Relaxed structures: GeSiO4

Biaxial strain was applied to GeSiO4 in the (100) plane. Positive strain is tensile. Indices refer to the conventional cell of the ordered crystal (P21). On the tetragonal axes of the simpler crystal in which Si and Ge aren't told apart, (100) is of the type {100}. The atoms and the rest of the lattice relaxed, so that the only stress is the imposed one.

GeSiO4 (P21), -1.2% biaxial strain in the (100) plane, relaxed in PBE (GPAW) (doubtful):
{"group": "P2_1", "cell": {"a": 5.073, "b": 5.038, "c": 7.05, "beta": 90.26}, "sites": [["Ge", "2a", 0.0645, 0.689, 0.1294], ["O", "2a", 0.0239, 0.3424, 0.089], ["O", "2a", 0.1183, 0.2851, 0.669], ["O", "2a", 0.4014, 0.747, 0.1823], ["O", "2a", 0.4866, 0.6216, 0.5556], ["Si", "2a", 0.4345, 0.3149, 0.6217]]}

GeSiO4 (P21), -2.4% biaxial strain in the (100) plane, relaxed in PBE (GPAW) (doubtful):
{"group": "P2_1", "cell": {"a": 5.084, "b": 4.977, "c": 6.964, "beta": 90.25}, "sites": [["Ge", "2a", 0.0659, 0.6842, 0.1305], ["O", "2a", 0.0265, 0.3328, 0.0919], ["O", "2a", 0.1179, 0.2834, 0.6666], ["O", "2a", 0.4024, 0.7457, 0.1808], ["O", "2a", 0.4829, 0.6337, 0.5614], ["Si", "2a", 0.4336, 0.3201, 0.6221]]}

GeSiO4 (P21), -3.6% biaxial strain in the (100) plane, relaxed in PBE (GPAW) (doubtful):
{"group": "P2_1", "cell": {"a": 5.099, "b": 4.916, "c": 6.878, "beta": 90.23}, "sites": [["Ge", "2a", 0.0671, 0.6796, 0.1318], ["O", "2a", 0.0293, 0.3235, 0.0947], ["O", "2a", 0.1181, 0.2815, 0.6642], ["O", "2a", 0.4029, 0.7451, 0.1792], ["O", "2a", 0.479, 0.6452, 0.5666], ["Si", "2a", 0.4328, 0.3251, 0.6227]]}

GeSiO4 (P21), -3.6% biaxial strain in the (100) plane, other dimensions held, relaxed in PBE (GPAW) (doubtful):
{"group": "P2_1", "cell": {"a": 5.064, "b": 4.916, "c": 6.878, "beta": 90.27}, "sites": [["Ge", "2a", 0.0687, 0.6795, 0.1314], ["O", "2a", 0.0294, 0.3234, 0.0948], ["O", "2a", 0.1137, 0.2824, 0.6629], ["O", "2a", 0.4071, 0.7444, 0.1783], ["O", "2a", 0.4791, 0.6451, 0.5664], ["Si", "2a", 0.4308, 0.3253, 0.6222]]}
